Relaxed structures: Sc2In2GaN5

In Sc2In2GaN5, every Ga atom was replaced by B or Y. Each began in the structure of Sc2In2GaN5, and the atoms and the lattice relaxed within its symmetry.

Sc2In2YN5 (R3m), relaxed in PBEsol (Quantum ESPRESSO):
{"group": "R3m", "cell": {"a": 3.281, "c": 39.706}, "sites": [["In", "3a", 0, 0, 0.0007], ["In", "3a", 0, 0, 0.402], ["N", "3a", 0, 0, 0.1032], ["N", "3a", 0, 0, 0.3005], ["N", "3a", 0, 0, 0.4992], ["N", "3a", 0, 0, 0.7017], ["N", "3a", 0, 0, 0.8964], ["Sc", "3a", 0, 0, 0.1974], ["Sc", "3a", 0, 0, 0.8001], ["Y", "3a", 0, 0, 0.5989]]}
